Relaxed structures: In4Se3S

Hydrostatic pressure was applied to In4Se3S. The atoms and the lattice relaxed at each pressure.

In4Se3S (R3m), relaxed in PBE+D3(BJ) (VASP):
{"group": "R3m", "cell": {"a": 4.023, "c": 48.863}, "sites": [["In", "3a", 0, 0, 0.0025], ["In", "3a", 0, 0, 0.4425], ["In", "3a", 0, 0, 0.4996], ["In", "3a", 0, 0, 0.9452], ["S", "3a", 0, 0, 0.6916], ["Se", "3a", 0, 0, 0.0828], ["Se", "3a", 0, 0, 0.1928], ["Se", "3a", 0, 0, 0.5854]]}

In4Se3S (R3m), at 1 GPa, relaxed in PBE+D3(BJ) (VASP):
{"group": "R3m", "cell": {"a": 3.994, "c": 48.04}, "sites": [["In", "3a", 0, 0, 0.0552], ["In", "3a", 0, 0, 0.5], ["In", "3a", 0, 0, 0.5578], ["In", "3a", 0, 0, 0.9973], ["S", "3a", 0, 0, 0.3076], ["Se", "3a", 0, 0, 0.4155], ["Se", "3a", 0, 0, 0.8063], ["Se", "3a", 0, 0, 0.918]]}

In4Se3S (R3m), at 2 GPa, relaxed in PBE+D3(BJ) (VASP):
{"group": "R3m", "cell": {"a": 3.966, "c": 47.479}, "sites": [["In", "3a", 0, 0, 0.0029], ["In", "3a", 0, 0, 0.442], ["In", "3a", 0, 0, 0.5001], ["In", "3a", 0, 0, 0.9447], ["S", "3a", 0, 0, 0.693], ["Se", "3a", 0, 0, 0.0814], ["Se", "3a", 0, 0, 0.1943], ["Se", "3a", 0, 0, 0.584]]}

In4Se3S (R3m), at 4 GPa, relaxed in PBE+D3(BJ) (VASP):
{"group": "R3m", "cell": {"a": 3.916, "c": 46.711}, "sites": [["In", "3a", 0, 0, 0.0031], ["In", "3a", 0, 0, 0.4418], ["In", "3a", 0, 0, 0.5003], ["In", "3a", 0, 0, 0.9445], ["S", "3a", 0, 0, 0.6938], ["Se", "3a", 0, 0, 0.0806], ["Se", "3a", 0, 0, 0.1952], ["Se", "3a", 0, 0, 0.5831]]}
